Relaxed structures: VMoN2

Films of VMoN2 with (11-20) faces were cut to different thicknesses. Each has the bulk's composition, and bare surfaces. The in-plane lattice was held at the bulk's, and all atoms relaxed.

The (11-20) surface of VMoN2 (P-6m2), 4.2 Å film, relaxed in PBEsol (Quantum ESPRESSO):
12
Lattice="5.2437 0 0 0 4.8968 0 0 0 15.8317" pbc="T T F"
N 1.326 2.474 6.473
N 3.918 2.474 6.473
Mo 0 1.046 6.625
V 2.622 3.769 6.702
N 1.355 0.022 7.916
N 3.889 0.022 7.916
V 2.622 1.482 7.916
Mo 0 3.43 7.916
V 2.622 3.769 9.13
Mo 0 1.046 9.206
N 1.326 2.474 9.359
N 3.918 2.474 9.359

The (11-20) surface of VMoN2 (P-6m2), 5.7 Å film, relaxed in PBEsol (Quantum ESPRESSO):
16
Lattice="5.2437 0 0 0 4.8968 0 0 0 17.2476" pbc="T T F"
N 1.338 2.466 6.508
N 3.905 2.466 6.508
Mo 0 1.002 6.648
V 2.622 3.849 6.719
N 1.352 0 7.931
N 3.892 0 7.931
V 2.622 1.575 7.886
Mo 0 3.333 7.88
N 1.352 2.448 9.316
N 3.892 2.448 9.316
Mo 0 0.885 9.367
V 2.622 4.023 9.362
V 2.622 1.401 10.528
Mo 0 3.45 10.6
N 1.338 0.018 10.74
N 3.905 0.018 10.74

The (11-20) surface of VMoN2 (P-6m2), 7.1 Å film, relaxed in PBEsol (Quantum ESPRESSO):
20
Lattice="5.2437 0 0 0 4.8968 0 0 0 18.6634" pbc="T T F"
N 1.337 2.468 6.493
N 3.906 2.468 6.493
Mo 0 1.008 6.626
V 2.622 3.833 6.712
N 1.346 0.009 7.939
N 3.897 0.009 7.939
V 2.622 1.582 7.907
Mo 0 3.343 7.875
Mo 0 0.805 9.332
N 1.347 2.438 9.332
N 3.897 2.438 9.332
V 2.622 4.053 9.332
N 1.346 0.009 10.724
N 3.897 0.009 10.724
V 2.622 1.582 10.756
Mo 0 3.343 10.789
Mo 0 1.008 12.038
V 2.622 3.833 11.952
N 1.337 2.468 12.17
N 3.906 2.468 12.17

The (11-20) surface of VMoN2 (P-6m2), 8.5 Å film, relaxed in PBEsol (Quantum ESPRESSO):
24
Lattice="5.2437 0 0 0 4.8968 0 0 0 20.0793" pbc="T T F"
N 1.34 2.473 6.497
N 3.903 2.473 6.497
Mo 0 1.009 6.653
V 2.622 3.848 6.72
V 2.622 1.575 7.884
Mo 0 3.352 7.86
N 1.348 0.01 7.96
N 3.895 0.01 7.96
N 1.351 2.435 9.328
N 3.892 2.435 9.328
Mo 0 0.801 9.366
V 2.622 4.066 9.372
V 2.622 1.618 10.707
Mo 0 3.249 10.713
N 1.351 4.883 10.751
N 3.892 4.883 10.751
N 1.348 2.458 12.12
N 3.895 2.458 12.12
Mo 0 0.904 12.219
V 2.622 4.023 12.196
V 2.622 1.399 13.359
Mo 0 3.457 13.426
N 1.34 0.025 13.583
N 3.903 0.025 13.583
